Relaxed structures: Hf2TiNi4Ge4

One point defect at a time was put into Hf2TiNi4Ge4: Ge vacancy (9-fold site); Ni-on-Ge antisite (9-fold site); Hf vacancy. The perfect cell has 33 atoms. Its lattice was held, and the atoms relaxed.

A neutral Ge vacancy (9-fold site) in Hf2TiNi4Ge4 (Immm), 33-atom cell, relaxed in r2SCAN:
32
Lattice="1.9389 -3.2063 -6.3689 -1.9389 3.2063 -6.3689 7.7557 6.4127 0" pbc="T T T"
Ni -0.028 1.305 -10.482
Ni 7.727 5.13 -10.492
Ge 5.8 6.41 -10.116
Ge 3.868 3.188 -9.066
Ni 1.933 1.806 -8.863
Ni 5.836 1.924 -8.686
Ni 1.953 4.486 -8.712
Ni 5.798 4.488 -8.686
Hf 0.057 -0.008 -8.098
Hf 3.82 0.008 -8.098
Hf 3.878 6.413 -8.036
Ge 2.014 -1.377 -6.448
Ge 5.823 1.301 -6.426
Ge 1.864 1.377 -6.448
Ti 3.88 3.204 -6.412
Ti 7.754 3.209 -6.412
Ge 1.853 5.028 -6.428
Ge 5.811 5.112 -6.426
Ge 5.903 7.797 -6.428
Hf 3.87 0.028 -4.808
Hf 3.878 6.413 -4.795
Hf 7.764 6.384 -4.808
Ti 0 3.206 -4.474
Ni 5.818 1.905 -4.15
Ni 5.815 4.507 -4.15
Ni 1.967 1.902 -4.113
Ni 1.968 4.489 -4.123
Ge 3.894 3.209 -3.747
Ge 5.827 6.431 -2.697
Ge 1.939 0 -2.635
Ni 0.006 1.401 -2.494
Ni 7.741 5.133 -2.343

A neutral Ge vacancy (9-fold site) in Hf2TiNi4Ge4 (Immm), 33-atom cell, relaxed in PBEsol:
32
Lattice="1.9321 -3.1859 -6.3431 -1.9321 3.1859 -6.3431 7.7285 6.3719 0" pbc="T T T"
Ni 7.7 5.1 -10.45
Ni -0.028 1.297 -10.434
Ge 5.778 6.367 -10.069
Ge 3.853 3.166 -9.03
Ni 1.927 1.784 -8.836
Ni 1.951 4.456 -8.674
Ni 5.815 1.914 -8.643
Ni 5.777 4.458 -8.643
Hf 0.061 -0.017 -8.061
Hf 3.803 0.017 -8.061
Hf 3.864 6.372 -7.988
Ge 2.019 -1.391 -6.428
Ge 5.796 1.29 -6.397
Ge 1.846 1.391 -6.428
Ti 3.871 3.189 -6.382
Ti 7.722 3.183 -6.382
Ge 1.831 4.978 -6.401
Ge 5.796 5.081 -6.397
Ge 5.898 7.765 -6.401
Hf 3.846 0.036 -4.793
Hf 7.746 6.336 -4.793
Hf 3.864 6.372 -4.782
Ti 0 3.186 -4.516
Ni 1.96 1.889 -4.091
Ni 5.797 1.893 -4.135
Ni 1.96 4.458 -4.107
Ni 5.796 4.479 -4.135
Ge 3.883 3.19 -3.726
Ge 5.807 6.392 -2.687
Ge 1.932 0 -2.595
Ni 0.005 1.402 -2.493
Ni 7.71 5.101 -2.331

A neutral Ge vacancy (9-fold site) in Hf2TiNi4Ge4 (Immm), 33-atom cell, relaxed in r2SCAN+rVV10:
32
Lattice="1.9335 -3.1947 -6.3513 -1.9335 3.1947 -6.3513 7.734 6.3894 0" pbc="T T T"
Ni 7.707 5.112 -10.462
Ni -0.026 1.299 -10.45
Ge 5.784 6.386 -10.088
Ge 3.856 3.176 -9.04
Ni 1.928 1.798 -8.838
Ni 5.819 1.918 -8.66
Ni 1.949 4.47 -8.686
Ni 5.782 4.472 -8.66
Hf 0.06 -0.01 -8.075
Hf 3.807 0.01 -8.075
Hf 3.867 6.389 -8.011
Ge 2.013 -1.379 -6.43
Ge 5.804 1.296 -6.407
Ge 1.854 1.379 -6.43
Ti 3.868 3.194 -6.393
Ti 7.733 3.196 -6.393
Ge 1.842 5.006 -6.409
Ge 5.797 5.094 -6.407
Ge 5.892 7.773 -6.409
Hf 3.855 0.032 -4.793
Hf 3.867 6.389 -4.781
Hf 7.746 6.357 -4.793
Ti 0 3.195 -4.502
Ni 1.96 1.895 -4.098
Ni 5.802 1.899 -4.138
Ni 1.96 4.472 -4.111
Ni 5.799 4.491 -4.138
Ge 3.883 3.198 -3.736
Ge 5.811 6.408 -2.689
Ge 1.934 0 -2.617
Ni 0.006 1.397 -2.487
Ni 7.719 5.114 -2.335

A neutral Ni-on-Ge antisite (9-fold site) in Hf2TiNi4Ge4 (Immm), 33-atom cell, relaxed in r2SCAN:
33
Lattice="1.9389 -3.2063 -6.3689 -1.9389 3.2063 -6.3689 7.7557 6.4127 0" pbc="T T T"
Ni -0.009 1.298 -10.454
Ni 7.745 5.135 -10.497
Ge 5.809 6.406 -10.111
Ni 1.939 0 -9.977
Ge 3.881 3.207 -9.048
Ni 5.815 1.916 -8.661
Ni 1.942 4.514 -8.686
Ni 5.818 4.496 -8.661
Ni 1.943 1.936 -8.635
Hf 0.037 0.012 -8.063
Hf 3.841 -0.012 -8.063
Hf 3.878 6.413 -8.026
Ge 1.928 -1.325 -6.372
Ge 1.95 1.325 -6.372
Ge 5.81 1.316 -6.392
Ti 3.879 3.205 -6.392
Ti 7.755 3.208 -6.392
Ge 1.934 5.09 -6.407
Ge 5.824 5.097 -6.392
Ge 5.822 7.735 -6.407
Ti 0 3.206 -5.866
Hf 3.878 6.413 -4.758
Hf 0.002 0.036 -4.731
Hf 3.876 -0.036 -4.731
Ni 1.948 1.908 -4.085
Ni 5.818 1.912 -4.122
Ni 1.949 4.484 -4.128
Ni 5.815 4.5 -4.122
Ge 3.885 3.213 -3.742
Ge 5.814 6.412 -2.679
Ge 1.939 0 -2.621
Ni -0.005 1.27 -2.266
Ni 7.753 5.105 -2.317

A neutral Ni-on-Ge antisite (9-fold site) in Hf2TiNi4Ge4 (Immm), 33-atom cell, relaxed in PBEsol:
33
Lattice="1.9321 -3.1859 -6.3431 -1.9321 3.1859 -6.3431 7.7285 6.3719 0" pbc="T T T"
Ni 7.718 5.105 -10.457
Ni -0.011 1.295 -10.402
Ge 5.788 6.365 -10.067
Ni 1.932 0 -9.953
Ge 3.87 3.187 -9.015
Ni 1.945 1.92 -8.594
Ni 5.795 1.904 -8.621
Ni 1.941 4.482 -8.644
Ni 5.798 4.468 -8.621
Hf 0.045 0.013 -8.025
Hf 3.819 -0.013 -8.025
Hf 3.864 6.372 -7.982
Ge 5.785 1.309 -6.366
Ti 3.868 3.188 -6.367
Ti 7.724 3.184 -6.367
Ge 1.927 5.052 -6.38
Ge 5.808 5.063 -6.366
Ge 5.801 7.691 -6.38
Ge 1.918 -1.324 -6.338
Ge 1.946 1.324 -6.338
Ti 0 3.186 -5.915
Hf 0.005 0.041 -4.714
Hf 3.86 -0.041 -4.714
Hf 3.864 6.372 -4.749
Ni 1.943 1.891 -4.059
Ni 5.797 1.902 -4.11
Ni 1.942 4.453 -4.114
Ni 5.796 4.47 -4.11
Ge 3.872 3.192 -3.724
Ge 5.79 6.371 -2.672
Ge 1.932 0 -2.581
Ni -0.012 1.265 -2.251
Ni 7.72 5.076 -2.301

A neutral Ni-on-Ge antisite (9-fold site) in Hf2TiNi4Ge4 (Immm), 33-atom cell, relaxed in r2SCAN+rVV10:
33
Lattice="1.9335 -3.1947 -6.3513 -1.9335 3.1947 -6.3513 7.734 6.3894 0" pbc="T T T"
Ni 7.723 5.116 -10.466
Ni -0.01 1.296 -10.42
Ge 5.793 6.384 -10.081
Ni 1.934 0 -9.968
Ge 3.871 3.195 -9.022
Ni 1.939 4.495 -8.657
Ni 1.941 1.925 -8.611
Ni 5.799 1.909 -8.635
Ni 5.802 4.481 -8.635
Hf 0.04 0.014 -8.04
Hf 3.827 -0.014 -8.04
Hf 3.867 6.389 -8.002
Ge 1.92 -1.323 -6.351
Ge 1.947 1.323 -6.351
Ge 5.791 1.311 -6.374
Ti 3.869 3.195 -6.373
Ti 7.732 3.194 -6.373
Ge 1.929 5.071 -6.387
Ge 5.81 5.079 -6.374
Ge 5.805 7.707 -6.387
Ti 0 3.195 -5.894
Hf 0.004 0.039 -4.716
Hf 3.863 -0.039 -4.716
Hf 3.867 6.389 -4.745
Ni 1.944 1.898 -4.069
Ni 5.802 1.905 -4.111
Ni 1.945 4.468 -4.115
Ni 5.799 4.484 -4.111
Ge 3.875 3.201 -3.73
Ge 5.797 6.389 -2.67
Ge 1.934 0 -2.6
Ni -0.007 1.27 -2.26
Ni 7.729 5.089 -2.306

A neutral Hf vacancy in Hf2TiNi4Ge4 (Immm), 33-atom cell, relaxed in r2SCAN:
32
Lattice="1.9389 -3.2063 -6.3689 -1.9389 3.2063 -6.3689 7.7557 6.4127 0" pbc="T T T"
Ni 0.004 1.284 -10.529
Ni 7.751 5.128 -10.529
Ge 1.869 0.01 -9.961
Ge 5.887 6.403 -9.961
Ge 3.878 3.206 -9.041
Ni 5.824 1.908 -8.647
Ni 1.972 1.952 -8.635
Ni 1.931 4.505 -8.647
Ni 5.784 4.46 -8.635
Hf 3.879 0.019 -7.992
Hf 3.876 6.394 -7.992
Ge 1.889 -1.285 -6.418
Ge 1.885 1.331 -6.387
Ge 5.835 1.336 -6.356
Ti -0.036 3.211 -6.355
Ti 3.878 3.206 -6.364
Ti 7.792 3.202 -6.355
Ge 1.92 5.076 -6.356
Ge 5.871 5.082 -6.387
Ge 5.867 7.698 -6.418
Hf 0 0 -4.754
Hf 3.851 0.022 -4.748
Hf 3.905 6.391 -4.748
Ni 1.909 1.934 -4.077
Ni 5.848 1.924 -4.082
Ni 1.908 4.489 -4.082
Ni 5.846 4.479 -4.077
Ge 3.878 3.206 -3.716
Ge 1.933 -0.035 -2.682
Ge 5.823 6.447 -2.682
Ni 0.045 1.275 -2.285
Ni 7.71 5.137 -2.285

A neutral Hf vacancy in Hf2TiNi4Ge4 (Immm), 33-atom cell, relaxed in PBEsol:
32
Lattice="1.9321 -3.1859 -6.3431 -1.9321 3.1859 -6.3431 7.7285 6.3719 0" pbc="T T T"
Ni 0.005 1.277 -10.491
Ni 7.724 5.095 -10.491
Ge 1.861 0.01 -9.914
Ge 5.868 6.362 -9.914
Ge 3.864 3.186 -9.014
Ni 1.964 1.943 -8.597
Ni 5.806 1.896 -8.608
Ni 5.764 4.429 -8.597
Ni 1.923 4.476 -8.608
Hf 3.865 0.023 -7.949
Hf 3.864 6.348 -7.949
Ge 1.867 -1.272 -6.397
Ge 1.865 1.334 -6.362
Ge 5.864 5.038 -6.362
Ge 5.861 7.643 -6.397
Ge 5.816 1.331 -6.331
Ti -0.047 3.211 -6.319
Ti 3.864 3.186 -6.346
Ti 7.776 3.161 -6.319
Ge 1.913 5.041 -6.331
Hf 0 0 -4.734
Hf 3.832 0.027 -4.741
Hf 3.896 6.345 -4.741
Ni 1.9 1.922 -4.063
Ni 5.83 1.914 -4.071
Ni 5.828 4.45 -4.063
Ni 1.899 4.458 -4.071
Ge 3.864 3.186 -3.703
Ge 1.928 -0.037 -2.67
Ge 5.801 6.409 -2.67
Ni 0.046 1.264 -2.271
Ni 7.683 5.108 -2.271

A neutral Hf vacancy in Hf2TiNi4Ge4 (Immm), 33-atom cell, relaxed in r2SCAN+rVV10:
32
Lattice="1.9335 -3.1947 -6.3513 -1.9335 3.1947 -6.3513 7.734 6.3894 0" pbc="T T T"
Ni 0.004 1.281 -10.498
Ni 7.73 5.108 -10.498
Ge 1.862 0.01 -9.931
Ge 5.872 6.38 -9.931
Ge 3.867 3.195 -9.017
Ni 1.964 1.946 -8.611
Ni 5.808 1.9 -8.623
Ni 5.77 4.443 -8.611
Ni 1.926 4.49 -8.623
Hf 3.869 0.02 -7.969
Hf 3.865 6.37 -7.969
Ge 1.879 -1.278 -6.401
Ge 1.875 1.327 -6.371
Ge 5.859 5.062 -6.371
Ge 5.855 7.668 -6.401
Ge 5.819 1.332 -6.339
Ti -0.039 3.203 -6.335
Ti 3.867 3.195 -6.349
Ti 7.773 3.186 -6.335
Ge 1.915 5.058 -6.339
Hf 0 0 -4.741
Hf 3.839 0.024 -4.737
Hf 3.895 6.365 -4.737
Ni 1.903 1.928 -4.068
Ni 5.833 1.917 -4.072
Ni 1.901 4.472 -4.072
Ni 5.831 4.462 -4.068
Ge 3.867 3.195 -3.708
Ge 1.927 -0.032 -2.673
Ge 5.807 6.422 -2.673
Ni 0.043 1.271 -2.277
Ni 7.691 5.118 -2.277
